Relaxed structures: In5AlN6

In In5AlN6, every Al atom was replaced by B, Sc or Ga. Each began in the structure of In5AlN6, and the atoms and the lattice relaxed within its symmetry.

In5AlN6 (P31m), relaxed in r2SCAN+D3(BJ)-ATM (our DFT code):
{"group": "P31m", "cell": {"a": 5.995, "c": 5.582}, "sites": [["Al", "1a", 0, 0, 0.9986], ["In", "2b", "1/3", "2/3", 0.0012], ["In", "3c", 0, 0.6768, 0.4991], ["N", "1a", 0, 0, 0.6607], ["N", "2b", "1/3", "2/3", 0.6148], ["N", "3c", 0, 0.6985, 0.1104]]}

In5AlN6 (P31m), relaxed in WC (SIESTA):
{"group": "P31m", "cell": {"a": 6.033, "c": 5.627}, "sites": [["Al", "1a", 0, 0, 0.9987], ["In", "2b", "1/3", "2/3", 0.0012], ["In", "3c", 0, 0.6774, 0.4986], ["N", "1a", 0, 0, 0.6608], ["N", "2b", "1/3", "2/3", 0.6149], ["N", "3c", 0, 0.6982, 0.1108]]}

In5BN6 (P31m), relaxed in r2SCAN (our DFT code):
{"group": "P31m", "cell": {"a": 5.861, "c": 5.426}, "sites": [["B", "1a", 0, 0, 0.9971], ["In", "2b", "1/3", "2/3", 0.0017], ["In", "3c", 0, 0.6898, 0.4996], ["N", "1a", 0, 0, 0.7059], ["N", "2b", "1/3", "2/3", 0.6059], ["N", "3c", 0, 0.7348, 0.101]]}

In5BN6 (P31m), relaxed in PBEsol (our DFT code):
{"group": "P31m", "cell": {"a": 5.84, "c": 5.421}, "sites": [["B", "1a", 0, 0, 0.998], ["In", "2b", "1/3", "2/3", 0.0015], ["In", "3c", 0, 0.6902, 0.4989], ["N", "1a", 0, 0, 0.7069], ["N", "2b", "1/3", "2/3", 0.6063], ["N", "3c", 0, 0.7357, 0.101]]}

In5BN6 (P31m), relaxed in r2SCAN+D3(BJ)-ATM (our DFT code):
{"group": "P31m", "cell": {"a": 5.848, "c": 5.414}, "sites": [["B", "1a", 0, 0, 0.9971], ["In", "2b", "1/3", "2/3", 0.0019], ["In", "3c", 0, 0.6899, 0.4995], ["N", "1a", 0, 0, 0.706], ["N", "2b", "1/3", "2/3", 0.606], ["N", "3c", 0, 0.7347, 0.1009]]}

In5ScN6 (P31m), relaxed in r2SCAN+D3(BJ)-ATM (our DFT code):
{"group": "P31m", "cell": {"a": 6.118, "c": 5.656}, "sites": [["In", "2b", "1/3", "2/3", 0.0017], ["In", "3c", 0, 0.6684, 0.4998], ["N", "1a", 0, 0, 0.6307], ["N", "2b", "1/3", "2/3", 0.6185], ["N", "3c", 0, 0.6739, 0.1161], ["Sc", "1a", 0, 0, 0.0012]]}

In5ScN6 (P31m), relaxed in WC (SIESTA):
{"group": "P31m", "cell": {"a": 6.156, "c": 5.694}, "sites": [["In", "2b", "1/3", "2/3", 0.0021], ["In", "3c", 0, 0.6692, 0.4993], ["N", "1a", 0, 0, 0.6339], ["N", "2b", "1/3", "2/3", 0.6185], ["N", "3c", 0, 0.6764, 0.1154], ["Sc", "1a", 0, 0, 0.0008]]}

In5GaN6 (P31m), relaxed in r2SCAN+D3(BJ)-ATM (our DFT code):
{"group": "P31m", "cell": {"a": 6.025, "c": 5.612}, "sites": [["Ga", "1a", 0, 0, 0.9986], ["In", "2b", "1/3", "2/3", 0.0003], ["In", "3c", 0, 0.6745, 0.4995], ["N", "1a", 0, 0, 0.6516], ["N", "2b", "1/3", "2/3", 0.6159], ["N", "3c", 0, 0.6912, 0.113]]}

In5ScN6 (P31m), held on the lattice of In5AlN6, relaxed in r2SCAN (our DFT code):
{"group": "P31m", "cell": {"a": 6.008, "c": 5.596}, "sites": [["In", "2b", "1/3", "2/3", 0.0007], ["In", "3c", 0, 0.6686, 0.4989], ["N", "1a", 0, 0, 0.6315], ["N", "2b", "1/3", "2/3", 0.6192], ["N", "3c", 0, 0.6738, 0.117], ["Sc", "1a", 0, 0, 0.0008]]}

In5ScN6 (P31m), held on the lattice of In5AlN6, relaxed in PBEsol (our DFT code):
{"group": "P31m", "cell": {"a": 5.994, "c": 5.591}, "sites": [["In", "2b", "1/3", "2/3", 0.0006], ["In", "3c", 0, 0.6688, 0.4985], ["N", "1a", 0, 0, 0.6326], ["N", "2b", "1/3", "2/3", 0.6195], ["N", "3c", 0, 0.6743, 0.117], ["Sc", "1a", 0, 0, 0.0006]]}

In5ScN6 (P31m), held on the lattice of In5AlN6, relaxed in r2SCAN+D3(BJ)-ATM (our DFT code):
{"group": "P31m", "cell": {"a": 5.995, "c": 5.582}, "sites": [["In", "2b", "1/3", "2/3", 0.0007], ["In", "3c", 0, 0.6687, 0.4989], ["N", "1a", 0, 0, 0.6316], ["N", "2b", "1/3", "2/3", 0.6192], ["N", "3c", 0, 0.6737, 0.117], ["Sc", "1a", 0, 0, 0.0009]]}
